Relaxed structures: NbP2

Films of NbP2 with (100) faces were cut to different thicknesses. Each has the bulk's composition, and bare surfaces. The in-plane lattice was held at the bulk's, and all atoms relaxed.

The (100) surface of NbP2 (C2/m), 3.9 Å film, relaxed in r2SCAN (VASP):
6
Lattice="3.2924 0 0 0 7.5482 0 0 0 15.4539" pbc="T T F"
Nb 1.646 4.545 6.713
P 0 6.412 6.74
P 1.646 2.156 6.872
P 1.646 1.101 8.582
P 0 4.394 8.714
Nb 1.646 6.261 8.741

The (100) surface of NbP2 (C2/m), 3.9 Å film, relaxed in rev-vdW-DF2 (CP2K):
6
Lattice="3.2911 0 0 0 7.5465 0 0 0 15.4539" pbc="T T F"
Nb 1.646 4.571 6.706
P 0 6.457 6.712
P 1.646 2.15 6.837
P 1.646 1.107 8.617
P 0 4.346 8.742
Nb 1.646 6.232 8.748

The (100) surface of NbP2 (C2/m), 7.7 Å film, relaxed in r2SCAN (VASP):
12
Lattice="3.2924 0 0 0 7.5482 0 0 0 19.3103" pbc="T T F"
Nb 1.646 4.482 6.588
P 1.646 2.135 6.826
P 0 6.358 6.86
P 0 4.213 8.479
P 1.646 1.253 8.788
Nb 1.646 6.217 8.887
Nb 0 2.443 10.423
P 0 7.408 10.523
P 1.646 4.447 10.831
P 1.646 2.303 12.451
P 0 6.525 12.484
Nb 0 4.178 12.722

The (100) surface of NbP2 (C2/m), 7.7 Å film, relaxed in rev-vdW-DF2 (CP2K):
12
Lattice="3.2911 0 0 0 7.5465 0 0 0 19.3103" pbc="T T F"
Nb 1.646 4.502 6.56
P 1.646 2.128 6.772
P 0 6.413 6.858
P 0 4.191 8.465
P 1.646 1.257 8.784
Nb 1.646 6.214 8.89
Nb 0 2.445 10.42
P 0 7.401 10.527
P 1.646 4.467 10.845
P 1.646 2.246 12.453
P 0 6.531 12.539
Nb 0 4.156 12.75

The (100) surface of NbP2 (C2/m), 11.6 Å film, relaxed in r2SCAN (VASP):
18
Lattice="3.2924 0 0 0 7.5482 0 0 0 23.1667" pbc="T T F"
Nb 1.646 4.487 6.573
P 1.646 2.144 6.791
P 0 6.359 6.877
P 0 4.205 8.468
P 1.646 1.229 8.754
Nb 1.646 6.199 8.91
Nb 0 2.405 10.371
P 0 7.385 10.544
P 1.646 4.408 10.823
P 1.646 2.107 12.344
P 0 6.678 12.623
Nb 0 4.11 12.795
Nb 1.646 0.316 14.257
P 1.646 5.286 14.413
P 0 2.31 14.699
P 0 0.156 16.29
P 1.646 4.371 16.376
Nb 1.646 2.028 16.594

The (100) surface of NbP2 (C2/m), 11.6 Å film, relaxed in rev-vdW-DF2 (CP2K):
18
Lattice="3.2911 0 0 0 7.5465 0 0 0 23.1667" pbc="T T F"
Nb 1.646 4.528 6.542
P 1.646 2.144 6.704
P 0 6.433 6.859
P 0 4.199 8.448
P 1.646 1.252 8.739
Nb 1.646 6.208 8.899
Nb 0 2.416 10.36
P 0 7.395 10.533
P 1.646 4.443 10.831
P 1.646 2.071 12.335
P 0 6.665 12.633
Nb 0 4.097 12.806
Nb 1.646 0.306 14.268
P 1.646 5.262 14.428
P 0 2.315 14.718
P 0 0.081 16.308
P 1.646 4.37 16.463
Nb 1.646 1.986 16.625

The (100) surface of NbP2 (C2/m), 15.4 Å film, relaxed in r2SCAN (VASP):
24
Lattice="3.2924 0 0 0 7.5482 0 0 0 27.0232" pbc="T T F"
Nb 1.646 4.495 6.564
P 1.646 2.154 6.779
P 0 6.365 6.871
P 0 4.212 8.459
P 1.646 1.241 8.743
Nb 1.646 6.205 8.906
Nb 0 2.41 10.356
P 0 7.386 10.522
P 1.646 4.415 10.826
P 1.646 2.103 12.34
P 0 6.661 12.592
Nb 0 4.093 12.809
Nb 1.646 0.276 14.214
P 1.646 5.257 14.431
P 0 2.267 14.683
P 0 7.503 16.197
P 1.646 4.532 16.501
Nb 1.646 1.959 16.667
Nb 0 5.713 18.117
P 0 3.129 18.28
P 1.646 0.157 18.564
P 0 2.216 20.244
P 1.646 5.553 20.153
Nb 0 7.423 20.46

The (100) surface of NbP2 (C2/m), 15.4 Å film, relaxed in rev-vdW-DF2 (CP2K):
24
Lattice="3.2911 0 0 0 7.5465 0 0 0 27.0232" pbc="T T F"
Nb 1.646 4.539 6.522
P 1.646 2.156 6.68
P 0 6.445 6.838
P 0 4.212 8.429
P 1.646 1.271 8.717
Nb 1.646 6.221 8.882
Nb 0 2.436 10.338
P 0 7.411 10.498
P 1.646 4.458 10.825
P 1.646 2.086 12.322
P 0 6.665 12.589
Nb 0 4.092 12.809
Nb 1.646 0.276 14.214
P 1.646 5.251 14.434
P 0 2.283 14.702
P 0 7.457 16.198
P 1.646 4.504 16.525
Nb 1.646 1.933 16.686
Nb 0 5.695 18.141
P 0 3.098 18.306
P 1.646 0.157 18.594
P 1.646 5.47 20.186
P 0 2.213 20.343
Nb 0 7.376 20.502
